Relaxed structures: GaAl5As6

Biaxial strain was applied to GaAl5As6 in the (001) plane. Positive strain is tensile. The atoms and the rest of the lattice relaxed, so that the only stress is the imposed one.

GaAl5As6 (Pmm2), -3% biaxial strain in the (001) plane, relaxed in PBE (VASP):
{"group": "Pmm2", "cell": {"a": 3.935, "b": 11.811, "c": 5.884}, "sites": [["Al", "1c", 0.5, 0, 0.5001], ["Al", "2g", 0, 0.1665, 0.9998], ["Al", "2h", 0.5, 0.3332, 0.5], ["As", "1a", 0, 0, 0.2503], ["As", "1d", 0.5, 0.5, 0.7489], ["As", "2g", 0, 0.3327, 0.2504], ["As", "2h", 0.5, 0.1665, 0.75], ["Ga", "1b", 0, 0.5, 0.0003]]}

GaAl5As6 (Pmm2), -1.5% biaxial strain in the (001) plane, relaxed in PBE (VASP):
{"group": "Pmm2", "cell": {"a": 3.996, "b": 11.993, "c": 5.807}, "sites": [["Al", "1c", 0.5, 0, 0.5001], ["Al", "2g", 0, 0.1665, 0.9999], ["Al", "2h", 0.5, 0.3331, 0.5], ["As", "1a", 0, 0, 0.2502], ["As", "1d", 0.5, 0.5, 0.7485], ["As", "2g", 0, 0.3327, 0.2505], ["As", "2h", 0.5, 0.1665, 0.7501], ["Ga", "1b", 0, 0.5, 0.0002]]}

GaAl5As6 (Pmm2), +1.5% biaxial strain in the (001) plane, relaxed in PBE (VASP):
{"group": "Pmm2", "cell": {"a": 4.118, "b": 12.359, "c": 5.647}, "sites": [["Al", "1c", 0.5, 0, 0.5], ["Al", "2g", 0, 0.1666, 0], ["Al", "2h", 0.5, 0.333, 0.5], ["As", "1a", 0, 0, 0.2502], ["As", "1d", 0.5, 0.5, 0.7476], ["As", "2g", 0, 0.3328, 0.251], ["As", "2h", 0.5, 0.1665, 0.7501], ["Ga", "1b", 0, 0.5, 0.9999]]}

GaAl5As6 (Pmm2), +3% biaxial strain in the (001) plane, relaxed in PBE (VASP):
{"group": "Pmm2", "cell": {"a": 4.179, "b": 12.541, "c": 5.564}, "sites": [["Al", "1c", 0.5, 0, 0.5], ["Al", "2g", 0, 0.1666, 0.0001], ["Al", "2h", 0.5, 0.333, 0.5], ["As", "1a", 0, 0, 0.2502], ["As", "1d", 0.5, 0.5, 0.747], ["As", "2g", 0, 0.3328, 0.2512], ["As", "2h", 0.5, 0.1665, 0.7502], ["Ga", "1b", 0, 0.5, 0.9998]]}

GaAl5As6 (Pmm2), +3% biaxial strain in the (001) plane, other dimensions held, relaxed in PBE (VASP):
{"group": "Pmm2", "cell": {"a": 4.179, "b": 12.541, "c": 5.728}, "sites": [["Al", "1c", 0.5, 0, 0.5001], ["Al", "2g", 0, 0.1665, 0], ["Al", "2h", 0.5, 0.3329, 0.5], ["As", "1a", 0, 0, 0.2503], ["As", "1d", 0.5, 0.5, 0.7471], ["As", "2g", 0, 0.3326, 0.251], ["As", "2h", 0.5, 0.1665, 0.7502], ["Ga", "1b", 0, 0.5, 0.9998]]}
